Relaxed structures: RhCu8

In RhCu8, every Rh atom was replaced by Co, Ru or Ag. Each began in the structure of RhCu8, and the atoms and the lattice relaxed within its symmetry.

RhCu8 (I4/mmm), relaxed in BEEF-vdW (VASP):
{"group": "I4/mmm", "cell": {"a": 7.794, "c": 3.725}, "sites": [["Cu", "8h", 0.1688, 0.1688, 0.5], ["Cu", "8i", 0, 0.3356, 0], ["Rh", "2a", 0, 0, 0]]}

RhCu8 (I4/mmm), relaxed in r2SCAN+rVV10 (our DFT code):
{"group": "I4/mmm", "cell": {"a": 7.586, "c": 3.631}, "sites": [["Cu", "8h", 0.1694, 0.1694, 0.5], ["Cu", "8i", 0, 0.3362, 0], ["Rh", "2a", 0, 0, 0]]}

CoCu8 (I4/mmm), spin-polarized, relaxed in r2SCAN+rVV10 (our DFT code):
{"group": "I4/mmm", "cell": {"a": 7.542, "c": 3.587}, "sites": [["Co", "2a", 0, 0, 0], ["Cu", "8h", 0.1667, 0.1667, 0.5], ["Cu", "8i", 0, 0.3335, 0]]}

RuCu8 (I4/mmm), relaxed in r2SCAN+rVV10 (our DFT code):
{"group": "I4/mmm", "cell": {"a": 7.623, "c": 3.599}, "sites": [["Cu", "8h", 0.1694, 0.1694, 0.5], ["Cu", "8i", 0, 0.3357, 0], ["Ru", "2a", 0, 0, 0]]}

AgCu8 (I4/mmm), relaxed in BEEF-vdW (VASP):
{"group": "I4/mmm", "cell": {"a": 7.941, "c": 3.717}, "sites": [["Ag", "2a", 0, 0, 0], ["Cu", "8h", 0.173, 0.173, 0.5], ["Cu", "8i", 0, 0.3387, 0]]}

AgCu8 (I4/mmm), relaxed in r2SCAN+rVV10 (our DFT code):
{"group": "I4/mmm", "cell": {"a": 7.71, "c": 3.617}, "sites": [["Ag", "2a", 0, 0, 0], ["Cu", "8h", 0.1729, 0.1729, 0.5], ["Cu", "8i", 0, 0.3387, 0]]}
